Relaxed structures: NbNO

Films of NbNO with (001) faces were cut to different thicknesses. Each has the bulk's composition, and bare surfaces. The in-plane lattice was held at the bulk's, and all atoms relaxed.

NbNO (P21/c), relaxed in PBE (GPAW):
{"group": "P2_1/c", "cell": {"a": 4.996, "b": 5.047, "c": 5.212, "beta": 99.82}, "sites": [["N", "4e", 0.444, 0.7451, 0.9747], ["Nb", "4e", 0.2933, 0.0493, 0.2197], ["O", "4e", 0.0609, 0.179, 0.8499]]}

The (001) surface of NbNO (P21/c), 5.1 Å film, relaxed in PBE (GPAW):
12
Lattice="4.9961 0 0 0 5.0466 0 0 0 17.8754" pbc="T T F"
N 3.028 4.095 6.688
O 0.614 1.58 6.756
Nb 1.803 0.374 7.545
Nb 4.169 2.96 7.625
N 3.192 1.436 8.348
O 0.712 4.005 8.338
O 1.065 1.041 9.537
N 3.581 3.611 9.527
Nb 2.604 2.087 10.251
Nb 4.97 4.673 10.33
O 1.163 3.466 11.12
N 3.745 0.952 11.188

The (001) surface of NbNO (P21/c), 7.7 Å film, relaxed in PBE (GPAW):
18
Lattice="4.9961 0 0 0 5.0466 0 0 0 20.4429" pbc="T T F"
N 2.947 4.052 6.575
O 0.597 1.458 6.737
Nb 1.765 0.279 7.543
Nb 4.086 2.93 7.524
N 3.16 1.417 8.32
O 0.619 3.902 8.293
N 3.35 3.711 9.321
O 1.049 0.939 9.505
Nb 2.477 2.131 10.17
Nb 4.74 4.654 10.273
O 1.172 3.462 10.938
N 3.867 1.188 11.122
N 4.057 3.94 12.122
O 1.602 1.378 12.15
Nb 3.131 0.407 12.919
Nb 0.456 2.802 12.899
O 1.624 3.981 13.706
N 4.271 1.529 13.868

The (001) surface of NbNO (P21/c), 10.3 Å film, relaxed in PBE (GPAW):
24
Lattice="4.9961 0 0 0 5.0466 0 0 0 23.0105" pbc="T T F"
N 3.111 3.914 6.558
O 0.991 1.413 6.93
Nb 4.245 2.809 7.562
Nb 2.094 0.128 7.688
O 0.604 3.973 8.234
N 3.567 1.212 8.584
N 3.241 3.701 9.152
O 1.275 0.909 9.649
Nb 4.63 4.787 10.087
Nb 2.552 2.216 10.324
O 0.937 3.457 10.792
N 4.025 1.24 11.278
N 3.637 3.806 11.732
O 1.728 1.59 12.218
Nb 0.113 2.831 12.686
Nb 3.032 0.259 12.923
O 1.39 4.138 13.361
N 4.421 1.345 13.859
N 4.095 3.834 14.426
O 2.061 1.073 14.777
Nb 0.571 4.919 15.323
Nb 3.416 2.237 15.449
O 1.674 3.634 16.08
N 4.551 1.132 16.452
